Relaxed structures: KNbO3

Biaxial strain was applied to KNbO3 in the (001) plane. Positive strain is tensile. The atoms and the rest of the lattice relaxed, so that the only stress is the imposed one.

KNbO3 (Pm-3m), -2% biaxial strain in the (001) plane, relaxed in PBEsol (VASP):
{"group": "P4/mmm", "cell": {"a": 3.907, "c": 4.017}, "sites": [["K", "1d", 0.5, 0.5, 0.5], ["Nb", "1a", 0, 0, 0], ["O", "1b", 0, 0, 0.5], ["O", "2f", 0, 0.5, 0]]}

KNbO3 (Pm-3m), -1% biaxial strain in the (001) plane, relaxed in PBEsol (VASP):
{"group": "P4/mmm", "cell": {"a": 3.946, "c": 4.001}, "sites": [["K", "1d", 0.5, 0.5, 0.5], ["Nb", "1a", 0, 0, 0], ["O", "1b", 0, 0, 0.5], ["O", "2f", 0, 0.5, 0]]}

KNbO3 (Pm-3m), +1% biaxial strain in the (001) plane, relaxed in PBEsol (VASP):
{"group": "P4/mmm", "cell": {"a": 4.026, "c": 3.972}, "sites": [["K", "1d", 0.5, 0.5, 0.5], ["Nb", "1a", 0, 0, 0], ["O", "1b", 0, 0, 0.5], ["O", "2f", 0, 0.5, 0]]}

KNbO3 (Pm-3m), +2% biaxial strain in the (001) plane, relaxed in PBEsol (VASP):
{"group": "P4/mmm", "cell": {"a": 4.066, "c": 3.958}, "sites": [["K", "1d", 0.5, 0.5, 0.5], ["Nb", "1a", 0, 0, 0], ["O", "1b", 0, 0, 0.5], ["O", "2f", 0, 0.5, 0]]}

KNbO3 (Pm-3m), +2% biaxial strain in the (001) plane, other dimensions held, relaxed in PBEsol (VASP):
{"group": "P4/mmm", "cell": {"a": 4.066, "c": 3.986}, "sites": [["K", "1d", 0.5, 0.5, 0.5], ["Nb", "1a", 0, 0, 0], ["O", "1b", 0, 0, 0.5], ["O", "2f", 0, 0.5, 0]]}
